Crystal record: In8AlGaP6Sb4 (C2)

In8AlGaP6Sb4 was modelled from In4AlAs3Sb2 (Imm2; itself made from InAs by substitution) by replacing As by P, then replacing 50% of the Al by Ga in an ordered pattern.

Method
We optimised the atoms and lattice with plane-wave HSE06 in our DFT code, keeping the symmetry. For comparison we relaxed it with r2SCAN (our DFT code).

Computing times, on virtual CPUs of a shared Intel Xeon server
Method | k-points | One run
HSE06 (our DFT code) | 4×4×4 | 4.1 min on 8 CPUs
r2SCAN (our DFT code) | 4×4×4 | 2.1 min on 4 CPUs
r2SCAN+rVV10 (our DFT code) | 4×4×4 | 2.6 min on 2 CPUs
M05-2X (VASP) | 2×2×2 | not given
G0W0@r2SCAN (VASP) | 2×2×2 | not given
evGW@r2SCAN (VASP) | 2×2×2 | not given
One run is the wall time to compute the 20-atom cell from scratch, at fixed geometry with those k-points, plus any analysis of its bands, orbitals and charges, which differs between methods.

Spin-orbit coupling is left out of the properties listed below, though the crystal holds Sb. The formation energy's elemental references include orthorhombic P.

Properties
Method | Band gap (eV) | Formation energy (eV/atom) | Volume per atom (Å³)
HSE06 | 0.59 | −0.269 | 28.01
r2SCAN | 0.31 | −0.294 | 28.08

evGW@r2SCAN tends to overestimate gaps. The self-consistent evGW@r2SCAN in the program VASP gives a band gap of 0.67 eV. M05-2X typically makes a semiconductor's gap 2.1 eV too wide. The hybrid M05-2X in the program VASP disagrees on the band gap, giving 2.57 eV. PBEsol in our DFT code disagrees on the band gap, giving 0.00 eV.

Stability
At 0 K, the machine-learned potential PET-MAD-S 1.6 finds no imaginary vibration in a supercell of 80 atoms.

Structure
The crystal is monoclinic (C2). Its primitive cell in extended XYZ format, in Å:
20
Lattice="4.2814 4.3041 0 4.2814 -4.3041 0 -2.1407 -2.1521 -15.1977" pbc="T T T"
Ga 2.141 0 -13.332
Al 2.141 -4.304 -13.278
P 4.281 0 -6.332
P 0 0 -6.332
P 6.422 -2.151 -9.195
P 2.141 -2.153 -9.195
P 4.279 0 -12.071
P 0.002 0 -12.071
In 2.141 0 -1.402
In 6.422 0 -1.402
In 4.281 2.152 -4.903
In 4.281 -2.152 -4.902
In 2.141 0 -7.773
In 2.141 -4.304 -7.772
In 0 -2.152 -10.63
In 4.281 -2.152 -10.63
Sb 6.422 -2.14 -14.837
Sb 2.141 -2.164 -14.837
Sb 2.141 2.152 -3.141
Sb 2.14 -2.152 -3.141